Relaxed structures: AuAg4

In AuAg4, every Ag atom was replaced by Mg, Zn or Cd. Each began in the structure of AuAg4, and the atoms and the lattice relaxed within its symmetry.

AuAg4 (Immm), relaxed in PBEsol (our DFT code):
{"group": "Immm", "cell": {"a": 2.85, "b": 4.076, "c": 14.37}, "sites": [["Ag", "4i", 0, 0, 0.2003], ["Ag", "4i", 0, 0, 0.3994], ["Au", "2a", 0, 0, 0]]}

AuAg4 (Immm), relaxed in optB88-vdW (VASP):
{"group": "Immm", "cell": {"a": 2.9, "b": 4.161, "c": 14.632}, "sites": [["Ag", "4i", 0, 0, 0.2004], ["Ag", "4i", 0, 0, 0.3992], ["Au", "2a", 0, 0, 0]]}

AuAg4 (Immm), relaxed in SCAN+rVV10 (VASP):
{"group": "Immm", "cell": {"a": 2.851, "b": 4.089, "c": 14.424}, "sites": [["Ag", "4i", 0, 0, 0.2001], ["Ag", "4i", 0, 0, 0.3997], ["Au", "2a", 0, 0, 0]]}

AuAg4 (Immm), relaxed in HISS (our DFT code):
{"group": "Immm", "cell": {"a": 2.892, "b": 4.187, "c": 14.577}, "sites": [["Ag", "4i", 0, 0, 0.2001], ["Ag", "4i", 0, 0, 0.4001], ["Au", "2a", 0, 0, 0]]}

AuAg4 (Immm), relaxed in AM05 (SIESTA):
{"group": "Immm", "cell": {"a": 2.85, "b": 4.086, "c": 14.329}, "sites": [["Ag", "4i", 0, 0, 0.2002], ["Ag", "4i", 0, 0, 0.3995], ["Au", "2a", 0, 0, 0]]}

AuMg4 (I4/mmm), relaxed in r2SCAN (our DFT code):
{"group": "I4/mmm", "cell": {"a": 3.429, "c": 17.182}, "sites": [["Au", "2a", 0, 0, 0], ["Mg", "4e", 0, 0, 0.1958], ["Mg", "4e", 0, 0, 0.4149]]}

AuMg4 (I4/mmm), relaxed in PBEsol (our DFT code):
{"group": "I4/mmm", "cell": {"a": 3.408, "c": 17.343}, "sites": [["Au", "2a", 0, 0, 0], ["Mg", "4e", 0, 0, 0.1954], ["Mg", "4e", 0, 0, 0.4153]]}

AuMg4 (started in I4/mmm), relaxed in HSE06 (our DFT code):
{"group": "Immm", "cell": {"a": 3.426, "b": 3.431, "c": 17.433}, "sites": [["Au", "2a", 0, 0, 0], ["Mg", "4i", 0, 0, 0.196], ["Mg", "4i", 0, 0, 0.415]]}

AuMg4 (started in I4/mmm), relaxed in HISS (our DFT code):
{"group": "Immm", "cell": {"a": 3.427, "b": 3.438, "c": 17.403}, "sites": [["Au", "2a", 0, 0, 0], ["Mg", "4i", 0, 0, 0.1961], ["Mg", "4i", 0, 0, 0.415]]}

AuMg4 (I4/mmm), relaxed in AM05 (SIESTA):
{"group": "I4/mmm", "cell": {"a": 3.403, "c": 17.183}, "sites": [["Au", "2a", 0, 0, 0], ["Mg", "4e", 0, 0, 0.1956], ["Mg", "4e", 0, 0, 0.4139]]}

AuZn4 (I4/mmm), relaxed in PBEsol (our DFT code):
{"group": "I4/mmm", "cell": {"a": 3.331, "c": 13.315}, "sites": [["Au", "2a", 0, 0, 0], ["Zn", "4e", 0, 0, 0.202], ["Zn", "4e", 0, 0, 0.3973]]}

AuCd4 (I4/mmm), relaxed in PBEsol (our DFT code):
{"group": "I4/mmm", "cell": {"a": 3.683, "c": 14.663}, "sites": [["Au", "2a", 0, 0, 0], ["Cd", "4e", 0, 0, 0.1979], ["Cd", "4e", 0, 0, 0.4034]]}

AuCd4 (I4/mmm), relaxed in optB88-vdW (VASP):
{"group": "I4/mmm", "cell": {"a": 3.809, "c": 14.755}, "sites": [["Au", "2a", 0, 0, 0], ["Cd", "4e", 0, 0, 0.1975], ["Cd", "4e", 0, 0, 0.4031]]}

AuCd4 (I4/mmm), relaxed in SCAN+rVV10 (VASP):
{"group": "I4/mmm", "cell": {"a": 3.69, "c": 14.576}, "sites": [["Au", "2a", 0, 0, 0], ["Cd", "4e", 0, 0, 0.1975], ["Cd", "4e", 0, 0, 0.4031]]}

AuZn4 (Immm), held on the lattice of AuAg4, relaxed in r2SCAN (our DFT code):
{"group": "Immm", "cell": {"a": 2.879, "b": 4.137, "c": 14.536}, "sites": [["Au", "2a", 0, 0, 0], ["Zn", "4i", 0, 0, 0.2029], ["Zn", "4i", 0, 0, 0.4005]]}

AuZn4 (Immm), held on the lattice of AuAg4, relaxed in PBEsol (our DFT code):
{"group": "Immm", "cell": {"a": 2.85, "b": 4.076, "c": 14.37}, "sites": [["Au", "2a", 0, 0, 0], ["Zn", "4i", 0, 0, 0.2023], ["Zn", "4i", 0, 0, 0.4004]]}

AuZn4 (Immm), held on the lattice of AuAg4, relaxed in HSE06 (our DFT code):
{"group": "Immm", "cell": {"a": 2.894, "b": 4.183, "c": 14.577}, "sites": [["Au", "2a", 0, 0, 0], ["Zn", "4i", 0, 0, 0.2019], ["Zn", "4i", 0, 0, 0.4018]]}

AuZn4 (Immm), held on the lattice of AuAg4, relaxed in HISS (our DFT code):
{"group": "Immm", "cell": {"a": 2.892, "b": 4.188, "c": 14.574}, "sites": [["Au", "2a", 0, 0, 0], ["Zn", "4i", 0, 0, 0.202], ["Zn", "4i", 0, 0, 0.4019]]}

AuZn4 (Immm), held on the lattice of AuAg4, relaxed in AM05 (SIESTA):
{"group": "Immm", "cell": {"a": 2.85, "b": 4.087, "c": 14.328}, "sites": [["Au", "2a", 0, 0, 0], ["Zn", "4i", 0, 0, 0.2024], ["Zn", "4i", 0, 0, 0.397]]}
